Relaxed structures: LaCo2As2

Films of LaCo2As2 with (101) faces were cut to different thicknesses. Each has the bulk's composition, and bare surfaces. The in-plane lattice was held at the bulk's, and all atoms relaxed.

LaCo2As2 (I4/mmm), spin-polarized, relaxed in PBEsol (GPAW):
{"group": "I4/mmm", "cell": {"a": 4.035, "c": 10.238}, "sites": [["As", "4e", 0, 0, 0.3629], ["Co", "4d", 0, 0.5, 0.25], ["La", "2a", 0, 0, 0]]}

The (101) surface of LaCo2As2 (I4/mmm), 3.7 Å film, spin-polarized, relaxed in PBEsol (GPAW):
5
Lattice="5.8603 -0.0018 0 -1.3877 3.7884 0 0 0 15.7173" pbc="T T F"
As -0.263 2.052 6.431
Co 1.133 0.415 7.181
La 3.086 3.279 7.859
Co 0.567 2.356 8.536
As 1.963 0.719 9.286

The (101) surface of LaCo2As2 (I4/mmm), 7.5 Å film, spin-polarized, relaxed in PBEsol (GPAW):
10
Lattice="5.8603 -0.0018 0 -1.3877 3.7884 0 0 0 19.4643" pbc="T T F"
As 0.1 2.185 6.514
Co 1.442 0.528 7.263
La 3.081 3.277 7.602
Co 0.254 2.241 8.867
As 1.898 0.695 9.432
As 4.276 1.566 10.032
Co 0.06 0.022 10.597
La 1.705 2.773 11.862
Co 4.732 1.733 12.201
As 0.213 0.078 12.951

The (101) surface of LaCo2As2 (I4/mmm), 11.2 Å film, spin-polarized, relaxed in PBEsol (GPAW):
15
Lattice="5.8603 -0.0018 0 -1.3877 3.7884 0 0 0 23.2113" pbc="T T F"
As 0.041 2.163 6.455
Co 1.382 0.506 7.167
La 3.111 3.288 7.69
Co 0.213 2.226 8.816
As 1.89 0.692 9.31
As 4.34 1.59 10.195
Co 0.147 0.054 10.694
La 1.7 2.771 11.606
Co 4.64 1.7 12.518
As 0.448 0.164 13.017
As 2.897 1.061 13.901
Co 3.187 3.316 14.396
La 0.289 2.254 15.521
Co 3.405 1.247 16.044
As 3.359 3.379 16.756
